Relaxed structures: Zr5Mo

In Zr5Mo, a fraction x of the Mo atoms was replaced by W. Every composition used one cell of 12 atoms with 2 of these sites, and the atoms and the lattice relaxed.

Zr5Mo (P-1), relaxed in r2SCAN:
{"group": "P-1", "cell": {"a": 3.412, "b": 5.803, "c": 7.371, "alpha": 70.79, "beta": 89.97, "gamma": 72.95}, "sites": [["Mo", "1b", 0, 0, 0.5], ["Zr", "1a", 0, 0, 0], ["Zr", "2i", 0.3343, 0.3305, 0.1917], ["Zr", "2i", 0.355, 0.2903, 0.6424]]}

Zr5Mo (P-1), relaxed in PBEsol:
{"group": "P-1", "cell": {"a": 3.363, "b": 5.723, "c": 7.222, "alpha": 71.13, "beta": 89.98, "gamma": 72.95}, "sites": [["Mo", "1b", 0, 0, 0.5], ["Zr", "1a", 0, 0, 0], ["Zr", "2i", 0.3353, 0.3291, 0.1908], ["Zr", "2i", 0.352, 0.2962, 0.6458]]}

Zr5Mo (P-1), relaxed in HSE06:
{"group": "P-1", "cell": {"a": 3.398, "b": 5.814, "c": 7.441, "alpha": 109.82, "beta": 90.01, "gamma": 106.95}, "sites": [["Mo", "1b", 0, 0, 0.5], ["Zr", "1a", 0, 0, 0], ["Zr", "2i", 0.3349, 0.6693, 0.194], ["Zr", "2i", 0.3573, 0.7148, 0.6394]]}

Zr10MoW (P-1), relaxed in PBEsol:
{"group": "P-1", "cell": {"a": 5.734, "b": 6.746, "c": 7.609, "alpha": 102.8, "beta": 108.37, "gamma": 107.09}, "sites": [["Mo", "1f", 0.5, 0, 0.5], ["W", "1h", 0.5, 0.5, 0.5], ["Zr", "2i", 0.0024, 0.2525, 0.0032], ["Zr", "2i", 0.0539, 0.6043, 0.3543], ["Zr", "2i", 0.0562, 0.0998, 0.3528], ["Zr", "2i", 0.4816, 0.3223, 0.8085], ["Zr", "2i", 0.4817, 0.8229, 0.809]]}

Zr10MoW (P-1), relaxed in HSE06:
{"group": "P-1", "cell": {"a": 5.824, "b": 6.828, "c": 7.711, "alpha": 102.77, "beta": 107.38, "gamma": 107.0}, "sites": [["Mo", "1f", 0.5, 0, 0.5], ["W", "1h", 0.5, 0.5, 0.5], ["Zr", "2i", 0.0007, 0.254, 0.0055], ["Zr", "2i", 0.0703, 0.6118, 0.3609], ["Zr", "2i", 0.0722, 0.1036, 0.3585], ["Zr", "2i", 0.4768, 0.3212, 0.8044], ["Zr", "2i", 0.4782, 0.8202, 0.806]]}

Zr5W (P-1), relaxed in r2SCAN:
{"group": "P-1", "cell": {"a": 3.429, "b": 5.824, "c": 7.333, "alpha": 70.56, "beta": 89.95, "gamma": 72.94}, "sites": [["W", "1b", 0, 0, 0.5], ["Zr", "1a", 0, 0, 0], ["Zr", "2i", 0.337, 0.3259, 0.1934], ["Zr", "2i", 0.3525, 0.2951, 0.6435]]}

Zr5W (P-1), relaxed in PBEsol:
{"group": "P-1", "cell": {"a": 3.379, "b": 5.746, "c": 7.19, "alpha": 70.97, "beta": 89.98, "gamma": 72.91}, "sites": [["W", "1b", 0, 0, 0.5], ["Zr", "1a", 0, 0, 0], ["Zr", "2i", 0.3371, 0.3253, 0.1917], ["Zr", "2i", 0.3498, 0.3006, 0.6469]]}

Zr5W (P-1), relaxed in HSE06:
{"group": "P-1", "cell": {"a": 3.419, "b": 5.835, "c": 7.402, "alpha": 70.09, "beta": 90.0, "gamma": 72.98}, "sites": [["W", "1b", 0, 0, 0.5], ["Zr", "1a", 0, 0, 0], ["Zr", "2i", 0.3373, 0.3256, 0.1958], ["Zr", "2i", 0.3547, 0.2906, 0.641]]}
